Relaxed structures: MgAg14Al

One point defect at a time was put into MgAg14Al: Ag vacancy (site 2 of 7); Ag vacancy (site 4 of 7); H interstitial. The perfect cell has 32 atoms. Its lattice was held, and the atoms relaxed.

MgAg14Al (Amm2), relaxed in PBEsol (VASP):
{"group": "Amm2", "cell": {"a": 9.265, "b": 5.943, "c": 9.676}, "sites": [["Ag", "2b", 0.5, 0, 0.366], ["Ag", "2b", 0.5, 0, 0.8664], ["Ag", "4c", 0.2472, 0, 0.6913], ["Ag", "4c", 0.2523, 0, 0.1905], ["Ag", "4d", 0, 0.2476, 0.2625], ["Ag", "4e", 0.5, 0.2479, 0.6155], ["Ag", "8f", 0.2464, 0.2476, 0.4421], ["Al", "2a", 0, 0, 0.512], ["Mg", "2a", 0, 0, 0.0118]]}

A neutral Ag vacancy (site 2 of 7) in MgAg14Al (Amm2), 32-atom cell, relaxed in PBEsol (VASP):
{"group": "Pmm2", "cell": {"a": 5.943, "b": 9.265, "c": 9.676}, "sites": [["Ag", "1b", 0, 0.5, 0.8669], ["Ag", "1d", 0.5, 0.5, 0.3667], ["Ag", "1d", 0.5, 0.5, 0.8657], ["Ag", "2e", 0.2468, 0, 0.2637], ["Ag", "2e", 0.2533, 0, 0.763], ["Ag", "2f", 0.2431, 0.5, 0.6112], ["Ag", "2f", 0.2499, 0.5, 0.1184], ["Ag", "2g", 0, 0.2472, 0.6906], ["Ag", "2g", 0, 0.2548, 0.1918], ["Ag", "2h", 0.5, 0.248, 0.1925], ["Ag", "2h", 0.5, 0.2538, 0.689], ["Ag", "4i", 0.2449, 0.2502, 0.4406], ["Ag", "4i", 0.2528, 0.2467, 0.9426], ["Al", "1a", 0, 0, 0.5128], ["Al", "1c", 0.5, 0, 0.0132], ["Mg", "1a", 0, 0, 0.012], ["Mg", "1c", 0.5, 0, 0.5114]]}

A neutral Ag vacancy (site 4 of 7) in MgAg14Al (Amm2), 32-atom cell, relaxed in PBEsol (VASP):
31
Lattice="0 -5.9431 0 9.2645 0 0 0 0 9.676" pbc="T T T"
Al 0.036 -2.972 0.143
Mg 0.031 0 0.144
Ag 4.582 -4.468 1.131
Ag 4.582 -1.475 1.131
Ag 2.274 -2.972 1.83
Ag 6.948 -2.972 1.858
Ag 6.912 0 1.851
Ag 0.009 -4.481 2.538
Ag 0.009 -1.463 2.538
Ag 4.619 -2.972 3.537
Ag 4.616 0 3.532
Ag 2.284 -4.494 4.212
Ag 2.284 -1.449 4.212
Ag 6.979 -4.468 4.284
Ag 6.979 -1.475 4.284
Al 0.017 0 4.942
Mg 0.012 -2.972 4.953
Ag 4.63 -4.471 5.949
Ag 4.63 -1.472 5.949
Ag 2.343 -2.972 6.659
Ag 6.923 -2.972 6.695
Ag 2.29 0 6.667
Ag 6.986 0 6.695
Ag 0.011 -4.44 7.394
Ag 0.011 -1.503 7.394
Ag 4.629 -2.972 8.396
Ag 4.644 0 8.389
Ag 2.294 -4.468 9.131
Ag 6.989 -4.442 9.129
Ag 2.294 -1.475 9.131
Ag 6.989 -1.501 9.129

A neutral H interstitial in MgAg14Al (Amm2), 32-atom cell, relaxed in PBEsol (VASP):
33
Lattice="0 -5.9431 0 9.2645 0 0 0 0 9.676" pbc="T T T"
Mg 0 -5.94 0.109
Al 0.001 -2.968 0.112
Ag 4.645 -4.445 1.104
Ag 4.651 -1.497 1.082
Ag 2.32 -5.92 1.83
Ag 6.938 -5.94 1.837
Ag 2.269 -2.994 1.841
Ag 6.985 -2.972 1.845
Ag 9.258 -4.474 2.542
Ag 9.26 -1.471 2.532
H 3.587 -1.503 2.755
Ag 4.637 -5.909 3.555
Ag 4.642 -3.01 3.561
Ag 2.257 -4.473 4.296
Ag 6.973 -4.472 4.273
Ag 2.248 -1.471 4.307
Ag 6.979 -1.47 4.276
Mg 9.245 -2.973 4.947
Al 9.249 -5.939 4.95
Ag 4.624 -4.47 5.967
Ag 4.63 -1.472 5.967
Ag 6.975 -5.941 6.682
Ag 2.329 -2.971 6.685
Ag 6.927 -2.973 6.674
Ag 2.283 -0.004 6.697
Ag 0.001 -4.443 7.375
Ag 9.253 -1.501 7.377
Ag 4.633 -5.941 8.381
Ag 4.633 -2.972 8.374
Ag 2.29 -4.444 9.11
Ag 6.985 -4.441 9.108
Ag 2.276 -1.502 9.11
Ag 6.979 -1.498 9.113
